Relaxed structures: Mn2C

In Mn2C, every Mn atom was replaced by Cr, Fe or Ta. Each began in the structure of Mn2C, and the atoms and the lattice relaxed within its symmetry.

Mn2C (I4/mcm), spin-polarized, relaxed in PBEsol (GPAW):
{"group": "I4/mcm", "cell": {"a": 4.744, "c": 4.47}, "sites": [["C", "4a", 0, 0, 0.25], ["Mn", "8h", 0.1756, 0.3244, 0.5]]}

Fe2C (I4/mcm), spin-polarized, relaxed in PBEsol (GPAW):
{"group": "I4/mcm", "cell": {"a": 4.775, "c": 4.494}, "sites": [["C", "4a", 0, 0, 0.25], ["Fe", "8h", 0.1782, 0.3218, 0.5]]}

Fe2C (I4/mcm), spin-polarized, relaxed in r2SCAN (VASP) (doubtful):
{"group": "I4/mcm", "cell": {"a": 4.872, "c": 4.547}, "sites": [["C", "4a", 0, 0, 0.25], ["Fe", "8h", 0.176, 0.324, 0.5]]}

Ta2C (I4/mcm), relaxed in PBEsol (GPAW):
{"group": "I4/mcm", "cell": {"a": 5.497, "c": 5.061}, "sites": [["C", "4a", 0, 0, 0.25], ["Ta", "8h", 0.1745, 0.3255, 0.5]]}

Ta2C (I4/mcm), held on the lattice of Mn2C, relaxed in PBEsol (GPAW):
{"group": "I4/mcm", "cell": {"a": 4.744, "c": 4.47}, "sites": [["C", "4a", 0, 0, 0.25], ["Ta", "8h", 0.1719, 0.3281, 0.5]]}

Ta2C (I4/mcm), held on the lattice of Mn2C, relaxed in r2SCAN (VASP):
{"group": "I4/mcm", "cell": {"a": 5.014, "c": 4.523}, "sites": [["C", "4a", 0, 0, 0.25], ["Ta", "8h", 0.1712, 0.3288, 0.5]]}
